Relaxed structures: ScVS2Se2

One point defect at a time was put into ScVS2Se2: S vacancy (next to 3 Sc); S-on-Se antisite (next to 3 Sc). The perfect cell has 24 atoms. Its lattice was held, and the atoms relaxed.

A neutral S vacancy (next to 3 Sc) in ScVS2Se2 (P3m1), 24-atom cell, spin-polarized, relaxed in PBE+D3(BJ):
{"group": "P3m1", "cell": {"a": 6.66, "c": 12.485}, "sites": [["S", "1a", 0, 0, 0.6349], ["S", "3d", 0.0003, 0.5002, 0.6341], ["S", "3d", 0.1674, 0.3348, 0.1158], ["Sc", "1a", 0, 0, 0.2366], ["Sc", "3d", 0.0212, 0.5106, 0.2433], ["Se", "1a", 0, 0, 0.876], ["Se", "1c", "2/3", "1/3", 0.3616], ["Se", "3d", 0.1675, 0.3349, 0.3981], ["Se", "3d", 0.5009, 0.0019, 0.8757], ["V", "1c", "2/3", "1/3", 0.7427], ["V", "3d", 0.1667, 0.3335, 0.745]]}

A neutral S-on-Se antisite (next to 3 Sc) in ScVS2Se2 (P3m1), 24-atom cell, spin-polarized, relaxed in PBE+D3(BJ):
{"group": "P3m1", "cell": {"a": 6.66, "c": 12.485}, "sites": [["S", "1a", 0, 0, 0.637], ["S", "1c", "2/3", "1/3", 0.1096], ["S", "1c", "2/3", "1/3", 0.3788], ["S", "3d", 0.1669, 0.3338, 0.1144], ["S", "3d", 0.5, 0, 0.6364], ["Sc", "1a", 0, 0, 0.2319], ["Sc", "3d", 0.5024, 0.0047, 0.2332], ["Se", "1a", 0, 0, 0.8781], ["Se", "3d", 0.1664, 0.3328, 0.3982], ["Se", "3d", 0.5, 0.0001, 0.8779], ["V", "1c", "2/3", "1/3", 0.7456], ["V", "3d", 0.1668, 0.3335, 0.7463]]}
